Relaxed structures: LiBr

The outermost plane of Br on both faces of a (11-20) film of LiBr was replaced by F, Cl or I. The film has 16 atoms in its cell. They relaxed, at the in-plane lattice that an earlier step gave it.

A (11-20) film of LiBr, about 8 Å thick, relaxed in PBEsol (VASP):
16
Lattice="6.6421 0 0 0 7.2097 0 0 0 19.2067" pbc="T T F"
Br 0 1.273 6.426
Br 3.321 5.936 6.426
Li 4.287 0.906 6.895
Li 0.966 6.304 6.895
Li 0.738 2.422 8.48
Li 4.059 4.788 8.48
Br 3.278 2.382 8.621
Br 6.599 4.827 8.621
Br 6.599 1.222 10.586
Br 3.278 5.987 10.586
Li 4.059 1.183 10.727
Li 0.738 6.027 10.727
Li 0.966 2.699 12.311
Li 4.287 4.511 12.311
Br 3.321 2.331 12.781
Br 0 4.878 12.781

A (11-20) film of LiBr, about 8 Å thick, with F for the outermost Br, relaxed in PBEsol (VASP):
16
Lattice="6.6421 0 0 0 7.2097 0 0 0 19.4357" pbc="T T F"
F 0.184 0.685 7.545
F 3.506 6.525 7.545
Li 1.975 0.282 7.69
Li 5.296 6.928 7.69
Li 0.151 2.185 8.582
Li 3.473 5.025 8.582
Br 2.671 2.568 8.693
Br 5.992 4.641 8.693
Br 5.992 1.037 10.743
Br 2.671 6.173 10.743
Li 3.473 1.42 10.854
Li 0.151 5.79 10.854
Li 5.296 3.323 11.745
Li 1.975 3.886 11.745
F 3.506 2.92 11.891
F 0.184 4.29 11.891

A (11-20) film of LiBr, about 8 Å thick, with Cl for the outermost Br, relaxed in PBEsol (VASP):
16
Lattice="6.6421 0 0 0 7.2097 0 0 0 19.4357" pbc="T T F"
Cl 6.604 1.137 6.784
Cl 3.282 6.073 6.784
Li 4.384 0.816 7.149
Li 1.063 6.393 7.149
Li 0.699 2.378 8.579
Li 4.02 4.831 8.579
Br 3.258 2.407 8.709
Br 6.579 4.803 8.709
Br 6.579 1.198 10.727
Br 3.258 6.012 10.727
Li 4.02 1.226 10.857
Li 0.699 5.983 10.857
Li 1.063 2.788 12.286
Li 4.384 4.421 12.286
Cl 3.282 2.468 12.652
Cl 6.604 4.742 12.652

A (11-20) film of LiBr, about 8 Å thick, with I for the outermost Br, relaxed in PBEsol (VASP):
16
Lattice="6.6421 0 0 0 7.2097 0 0 0 19.4357" pbc="T T F"
I 0.062 1.469 6.214
I 3.383 5.741 6.214
Li 4.126 1.034 6.799
Li 0.805 6.176 6.799
Li 0.797 2.492 8.612
Li 4.118 4.718 8.612
Br 3.318 2.33 8.756
Br 6.639 4.88 8.756
Br 6.639 1.275 10.68
Br 3.318 5.935 10.68
Li 4.118 1.113 10.824
Li 0.797 6.096 10.824
Li 0.805 2.571 12.637
Li 4.126 4.639 12.637
I 3.383 2.136 13.222
I 0.062 5.074 13.222
